Relaxed structures: CuSiF6

In CuSiF6, every Si atom was replaced by Ge or Mo. Each began in the structure of CuSiF6, and the atoms and the lattice relaxed within its symmetry.

CuSiF6 (R-3), spin-polarized, unstable to distortion according to a learned potential, relaxed in PBEsol (Quantum ESPRESSO):
{"group": "R-3", "cell": {"a": 4.881, "c": 12.867}, "sites": [["Cu", "3a", 0, 0, 0], ["F", "18f", 0.0319, 0.6312, 0.2428], ["Si", "3b", 0, 0, 0.5]]}

CuGeF6 (R-3), spin-polarized, unstable to distortion according to a learned potential, relaxed in PBEsol (Quantum ESPRESSO):
{"group": "R-3", "cell": {"a": 4.997, "c": 13.238}, "sites": [["Cu", "3a", 0, 0, 0], ["F", "18f", 0.0187, 0.3904, 0.2457], ["Ge", "3b", 0, 0, 0.5]]}

CuGeF6 (R-3), held on the lattice of CuSiF6, spin-polarized, relaxed in r2SCAN (VASP):
{"group": "R-3", "cell": {"a": 4.814, "c": 12.896}, "sites": [["Cu", "3a", 0, 0, 0], ["F", "18f", 0.008, 0.3112, 0.5798], ["Ge", "3b", 0, 0, 0.5]]}

CuGeF6 (R-3), held on the lattice of CuSiF6, spin-polarized, relaxed in PBEsol (Quantum ESPRESSO):
{"group": "R-3", "cell": {"a": 4.881, "c": 12.867}, "sites": [["Cu", "3a", 0, 0, 0], ["F", "18f", 0.015, 0.312, 0.58], ["Ge", "3b", 0, 0, 0.5]]}
